Relaxed structures: CeO2

Superlattices of CeO2 and SnO2 were built with (001) interfaces. Each has n planes of Ce and then n of Sn, and n was varied. Each stands free: its atoms and lattice relaxed, so the two kinds of layer share one in-plane lattice. The two pure crystals are given unstrained, in the same structure.

CeSnO4 (P4/mmm), 1 + 1 superlattice, unstable to distortion according to a learned potential, relaxed in LDA (VASP):
{"group": "P4/mmm", "cell": {"a": 3.692, "c": 5.24}, "sites": [["Ce", "1d", 0.5, 0.5, 0.5], ["O", "4i", 0, 0.5, 0.2357], ["Sn", "1a", 0, 0, 0]]}

CeSnO4 (P4/mmm), 1 + 1 superlattice, unstable to distortion according to a learned potential, relaxed in LAK (VASP):
{"group": "P4/mmm", "cell": {"a": 3.744, "c": 5.34}, "sites": [["Ce", "1d", 0.5, 0.5, 0.5], ["O", "4i", 0, 0.5, 0.2339], ["Sn", "1a", 0, 0, 0]]}

CeSnO4 (P4/nmm), 2 + 2 superlattice, unstable to distortion according to a learned potential, relaxed in LDA (VASP):
{"group": "P4/nmm", "origin": 2, "cell": {"a": 3.681, "c": 10.487}, "sites": [["Ce", "2c", 0.25, 0.25, 0.6299], ["O", "2a", 0.25, 0.75, 0], ["O", "2b", 0.25, 0.75, 0.5], ["O", "4f", 0.25, 0.75, 0.237], ["Sn", "2c", 0.25, 0.25, 0.1189]]}

CeSnO4 (P4/nmm), 2 + 2 superlattice, unstable to distortion according to a learned potential, relaxed in LAK (VASP):
{"group": "P4/nmm", "origin": 2, "cell": {"a": 3.737, "c": 10.681}, "sites": [["Ce", "2c", 0.25, 0.25, 0.6312], ["O", "2a", 0.25, 0.75, 0], ["O", "2b", 0.25, 0.75, 0.5], ["O", "4f", 0.25, 0.75, 0.235], ["Sn", "2c", 0.25, 0.25, 0.1178]]}
